Relaxed structures: MgPb3Sn2Te6

Hydrostatic pressure was applied to MgPb3Sn2Te6. The atoms and the lattice relaxed at each pressure.

MgPb3Sn2Te6 (C2/m), relaxed in HSE06:
{"group": "C2/m", "cell": {"a": 19.651, "b": 4.505, "c": 9.036, "beta": 103.71}, "sites": [["Mg", "2c", 0, 0, 0.5], ["Pb", "2a", 0, 0, 0], ["Pb", "4i", 0.1664, 0.5, 0.3337], ["Sn", "4i", 0.1648, 0.5, 0.8305], ["Te", "4i", 0.0002, 0.5, 0.7314], ["Te", "4i", 0.1574, 0, 0.5847], ["Te", "4i", 0.1685, 0, 0.08]]}

MgPb3Sn2Te6 (C2/m), relaxed in r2SCAN+rVV10:
{"group": "C2/m", "cell": {"a": 19.584, "b": 4.487, "c": 9.004, "beta": 103.71}, "sites": [["Mg", "2c", 0, 0, 0.5], ["Pb", "2a", 0, 0, 0], ["Pb", "4i", 0.1672, 0.5, 0.334], ["Sn", "4i", 0.1648, 0.5, 0.831], ["Te", "4i", 0.0002, 0.5, 0.7315], ["Te", "4i", 0.1579, 0, 0.5847], ["Te", "4i", 0.1686, 0, 0.0797]]}

MgPb3Sn2Te6 (C2/m), at 2 GPa, relaxed in HSE06:
{"group": "C2/m", "cell": {"a": 19.389, "b": 4.441, "c": 8.911, "beta": 103.78}, "sites": [["Mg", "2c", 0, 0, 0.5], ["Pb", "2a", 0, 0, 0], ["Pb", "4i", 0.1674, 0.5, 0.3343], ["Sn", "4i", 0.1647, 0.5, 0.8309], ["Te", "4i", 0.0001, 0.5, 0.7307], ["Te", "4i", 0.1577, 0, 0.5847], ["Te", "4i", 0.1687, 0, 0.0796]]}

MgPb3Sn2Te6 (C2/m), at 2 GPa, relaxed in PBEsol:
{"group": "C2/m", "cell": {"a": 19.214, "b": 4.4, "c": 8.822, "beta": 103.77}, "sites": [["Mg", "2c", 0, 0, 0.5], ["Pb", "2a", 0, 0, 0], ["Pb", "4i", 0.168, 0.5, 0.3345], ["Sn", "4i", 0.1647, 0.5, 0.8315], ["Te", "4i", 0.0001, 0.5, 0.731], ["Te", "4i", 0.1585, 0, 0.5848], ["Te", "4i", 0.1689, 0, 0.0791]]}

MgPb3Sn2Te6 (C2/m), at 2 GPa, relaxed in r2SCAN:
{"group": "C2/m", "cell": {"a": 19.438, "b": 4.45, "c": 8.937, "beta": 103.76}, "sites": [["Mg", "2c", 0, 0, 0.5], ["Pb", "2a", 0, 0, 0], ["Pb", "4i", 0.1675, 0.5, 0.3344], ["Sn", "4i", 0.1648, 0.5, 0.8311], ["Te", "4i", 0.0001, 0.5, 0.7309], ["Te", "4i", 0.1578, 0, 0.5848], ["Te", "4i", 0.1687, 0, 0.0795]]}

MgPb3Sn2Te6 (C2/m), at 2 GPa, relaxed in r2SCAN+rVV10:
{"group": "C2/m", "cell": {"a": 19.334, "b": 4.427, "c": 8.885, "beta": 103.77}, "sites": [["Mg", "2c", 0, 0, 0.5], ["Pb", "2a", 0, 0, 0], ["Pb", "4i", 0.1678, 0.5, 0.3346], ["Sn", "4i", 0.1648, 0.5, 0.8315], ["Te", "4i", 0.0001, 0.5, 0.7309], ["Te", "4i", 0.158, 0, 0.5849], ["Te", "4i", 0.1688, 0, 0.0795]]}

MgPb3Sn2Te6 (C2/m), at 4 GPa, relaxed in HSE06:
{"group": "C2/m", "cell": {"a": 19.167, "b": 4.387, "c": 8.807, "beta": 103.82}, "sites": [["Mg", "2c", 0, 0, 0.5], ["Pb", "2a", 0, 0, 0], ["Pb", "4i", 0.168, 0.5, 0.3345], ["Sn", "4i", 0.1646, 0.5, 0.8311], ["Te", "4i", 0.0001, 0.5, 0.2698], ["Te", "4i", 0.1577, 0, 0.5847], ["Te", "4i", 0.1689, 0, 0.0793]]}

MgPb3Sn2Te6 (C2/m), at 4 GPa, relaxed in PBEsol:
{"group": "C2/m", "cell": {"a": 19.007, "b": 4.349, "c": 8.724, "beta": 103.87}, "sites": [["Mg", "2c", 0, 0, 0.5], ["Pb", "2a", 0, 0, 0], ["Pb", "4i", 0.1685, 0.5, 0.3347], ["Sn", "4i", 0.1646, 0.5, 0.8316], ["Te", "4i", 0.0001, 0.5, 0.2695], ["Te", "4i", 0.1583, 0, 0.5849], ["Te", "4i", 0.169, 0, 0.0791]]}

MgPb3Sn2Te6 (C2/m), at 4 GPa, relaxed in r2SCAN:
{"group": "C2/m", "cell": {"a": 19.217, "b": 4.397, "c": 8.832, "beta": 103.84}, "sites": [["Mg", "2c", 0, 0, 0.5], ["Pb", "2a", 0, 0, 0], ["Pb", "4i", 0.1681, 0.5, 0.3349], ["Sn", "4i", 0.1647, 0.5, 0.8316], ["Te", "4i", 0, 0.5, 0.7305], ["Te", "4i", 0.1578, 0, 0.5852], ["Te", "4i", 0.1689, 0, 0.0797]]}

MgPb3Sn2Te6 (C2/m), at 4 GPa, relaxed in r2SCAN+rVV10:
{"group": "C2/m", "cell": {"a": 19.126, "b": 4.374, "c": 8.788, "beta": 103.87}, "sites": [["Mg", "2c", 0, 0, 0.5], ["Pb", "2a", 0, 0, 0], ["Pb", "4i", 0.1683, 0.5, 0.3349], ["Sn", "4i", 0.1647, 0.5, 0.8317], ["Te", "4i", 0, 0.5, 0.2695], ["Te", "4i", 0.1579, 0, 0.5851], ["Te", "4i", 0.169, 0, 0.0795]]}

MgPb3Sn2Te6 (C2/m), at 8 GPa, relaxed in HSE06:
{"group": "C2/m", "cell": {"a": 18.812, "b": 4.301, "c": 8.637, "beta": 103.99}, "sites": [["Mg", "2c", 0, 0, 0.5], ["Pb", "2a", 0, 0, 0], ["Pb", "4i", 0.1689, 0.5, 0.3352], ["Sn", "4i", 0.1643, 0.5, 0.8316], ["Te", "4i", 0.0004, 0.5, 0.2705], ["Te", "4i", 0.1576, 0, 0.5851], ["Te", "4i", 0.1693, 0, 0.0795]]}

MgPb3Sn2Te6 (C2/m), at 8 GPa, relaxed in PBEsol:
{"group": "C2/m", "cell": {"a": 18.669, "b": 4.267, "c": 8.561, "beta": 104.04}, "sites": [["Mg", "2c", 0, 0, 0.5], ["Pb", "2a", 0, 0, 0], ["Pb", "4i", 0.1693, 0.5, 0.3354], ["Sn", "4i", 0.1643, 0.5, 0.8319], ["Te", "4i", 0.0005, 0.5, 0.2703], ["Te", "4i", 0.1579, 0, 0.5852], ["Te", "4i", 0.1694, 0, 0.0794]]}

MgPb3Sn2Te6 (C2/m), at 8 GPa, relaxed in r2SCAN:
{"group": "C2/m", "cell": {"a": 18.86, "b": 4.31, "c": 8.665, "beta": 103.97}, "sites": [["Mg", "2c", 0, 0, 0.5], ["Pb", "2a", 0, 0, 0], ["Pb", "4i", 0.1689, 0.5, 0.3355], ["Sn", "4i", 0.1645, 0.5, 0.832], ["Te", "4i", 0.0002, 0.5, 0.2703], ["Te", "4i", 0.1576, 0, 0.5855], ["Te", "4i", 0.1692, 0, 0.0797]]}

MgPb3Sn2Te6 (C2/m), at 8 GPa, relaxed in r2SCAN+rVV10:
{"group": "C2/m", "cell": {"a": 18.78, "b": 4.291, "c": 8.626, "beta": 103.99}, "sites": [["Mg", "2c", 0, 0, 0.5], ["Pb", "2a", 0, 0, 0], ["Pb", "4i", 0.1691, 0.5, 0.3355], ["Sn", "4i", 0.1644, 0.5, 0.8321], ["Te", "4i", 0.0003, 0.5, 0.2702], ["Te", "4i", 0.1577, 0, 0.5854], ["Te", "4i", 0.1693, 0, 0.0796]]}
